Relaxed structures: Si4CGe3

In Si4CGe3, every Si atom was replaced by Sn or Pb. Each began in the structure of Si4CGe3, and the atoms and the lattice relaxed within its symmetry.

Si4CGe3 (Amm2), relaxed in BEEF-vdW (VASP):
{"group": "Amm2", "cell": {"a": 3.787, "b": 7.496, "c": 10.721}, "sites": [["C", "2a", 0, 0, 0.3843], ["Ge", "2b", 0.5, 0, 0.2708], ["Ge", "4e", 0.5, 0.2436, 0.6209], ["Si", "2a", 0, 0, 0.8772], ["Si", "2b", 0.5, 0, 0.7548], ["Si", "4d", 0, 0.2212, 0.4855]]}

Si4CGe3 (Amm2), relaxed in LDA (VASP):
{"group": "Amm2", "cell": {"a": 3.726, "b": 7.408, "c": 10.532}, "sites": [["C", "2a", 0, 0, 0.3819], ["Ge", "2b", 0.5, 0, 0.2711], ["Ge", "4e", 0.5, 0.2448, 0.6214], ["Si", "2a", 0, 0, 0.8795], ["Si", "2b", 0.5, 0, 0.7551], ["Si", "4d", 0, 0.2194, 0.4848]]}

Si4CGe3 (Amm2), relaxed in r2SCAN+SOC (our DFT code):
{"group": "Amm2", "cell": {"a": 3.744, "b": 7.441, "c": 10.594}, "sites": [["C", "2a", 0, 0, 0.3828], ["Ge", "2b", 0.5, 0, 0.2698], ["Ge", "4e", 0.5, 0.2442, 0.6215], ["Si", "2a", 0, 0, 0.8783], ["Si", "2b", 0.5, 0, 0.7544], ["Si", "4d", 0, 0.2209, 0.4859]]}

Si4CGe3 (Amm2), relaxed in HSE06 (our DFT code):
{"group": "Amm2", "cell": {"a": 3.738, "b": 7.439, "c": 10.586}, "sites": [["C", "2a", 0, 0, 0.382], ["Ge", "2b", 0.5, 0, 0.2702], ["Ge", "4e", 0.5, 0.2439, 0.6216], ["Si", "2a", 0, 0, 0.8785], ["Si", "2b", 0.5, 0, 0.7549], ["Si", "4d", 0, 0.2202, 0.4856]]}

Sn4CGe3 (Amm2), unstable to distortion according to a learned potential, relaxed in r2SCAN (our DFT code):
{"group": "Amm2", "cell": {"a": 4.144, "b": 8.454, "c": 11.761}, "sites": [["C", "2a", 0, 0, 0.3729], ["Ge", "2b", 0.5, 0, 0.2787], ["Ge", "4e", 0.5, 0.2313, 0.1284], ["Sn", "2a", 0, 0, 0.8794], ["Sn", "2b", 0.5, 0, 0.7301], ["Sn", "4d", 0, 0.2139, 0.4911]]}

Sn4CGe3 (Amm2), unstable to distortion according to a learned potential, relaxed in PBEsol (our DFT code):
{"group": "Amm2", "cell": {"a": 4.084, "b": 8.46, "c": 11.696}, "sites": [["C", "2a", 0, 0, 0.3726], ["Ge", "2b", 0.5, 0, 0.2831], ["Ge", "4e", 0.5, 0.2259, 0.1291], ["Sn", "2a", 0, 0, 0.8799], ["Sn", "2b", 0.5, 0, 0.725], ["Sn", "4d", 0, 0.2122, 0.4906]]}

Sn4CGe3 (Amm2), unstable to distortion according to a learned potential, relaxed in HSE06 (our DFT code):
{"group": "Amm2", "cell": {"a": 4.133, "b": 8.44, "c": 11.738}, "sites": [["C", "2a", 0, 0, 0.3731], ["Ge", "2b", 0.5, 0, 0.2794], ["Ge", "4e", 0.5, 0.2311, 0.1284], ["Sn", "2a", 0, 0, 0.8793], ["Sn", "2b", 0.5, 0, 0.73], ["Sn", "4d", 0, 0.214, 0.4908]]}

Pb4CGe3 (Amm2), unstable to distortion according to a learned potential, relaxed in r2SCAN (our DFT code):
{"group": "Amm2", "cell": {"a": 3.237, "b": 9.475, "c": 16.254}, "sites": [["C", "2a", 0, 0, 0.3461], ["Ge", "2b", 0.5, 0, 0.282], ["Ge", "4e", 0.5, 0.1682, 0.1618], ["Pb", "2a", 0, 0, 0.0451], ["Pb", "2b", 0.5, 0, 0.6067], ["Pb", "4d", 0, 0.1761, 0.4482]]}

Pb4CGe3 (Amm2), unstable to distortion according to a learned potential, relaxed in PBEsol (our DFT code):
{"group": "Amm2", "cell": {"a": 3.213, "b": 9.601, "c": 15.373}, "sites": [["C", "2a", 0, 0, 0.3483], ["Ge", "2b", 0.5, 0, 0.2803], ["Ge", "4e", 0.5, 0.1689, 0.1536], ["Pb", "2a", 0, 0, 0.0291], ["Pb", "2b", 0.5, 0, 0.6218], ["Pb", "4d", 0, 0.1733, 0.4566]]}

Pb4CGe3 (Amm2), unstable to distortion according to a learned potential, relaxed in LDA (VASP):
{"group": "Amm2", "cell": {"a": 3.194, "b": 9.519, "c": 15.214}, "sites": [["C", "2a", 0, 0, 0.3483], ["Ge", "2b", 0.5, 0, 0.279], ["Ge", "4e", 0.5, 0.1739, 0.1536], ["Pb", "2a", 0, 0, 0.0289], ["Pb", "2b", 0.5, 0, 0.6223], ["Pb", "4d", 0, 0.1756, 0.4571]]}

Pb4CGe3 (Amm2), unstable to distortion according to a learned potential, relaxed in r2SCAN+SOC (our DFT code):
{"group": "Amm2", "cell": {"a": 3.24, "b": 9.468, "c": 16.38}, "sites": [["C", "2a", 0, 0, 0.346], ["Ge", "2b", 0.5, 0, 0.2824], ["Ge", "4e", 0.5, 0.1677, 0.1629], ["Pb", "2a", 0, 0, 0.0474], ["Pb", "2b", 0.5, 0, 0.6028], ["Pb", "4d", 0, 0.1763, 0.4478]]}

Pb4CGe3 (Amm2), unstable to distortion according to a learned potential, relaxed in HSE06 (our DFT code):
{"group": "Amm2", "cell": {"a": 3.222, "b": 9.464, "c": 16.137}, "sites": [["C", "2a", 0, 0, 0.3461], ["Ge", "2b", 0.5, 0, 0.2813], ["Ge", "4e", 0.5, 0.1739, 0.1612], ["Pb", "2a", 0, 0, 0.0417], ["Pb", "2b", 0.5, 0, 0.6084], ["Pb", "4d", 0, 0.173, 0.4501]]}
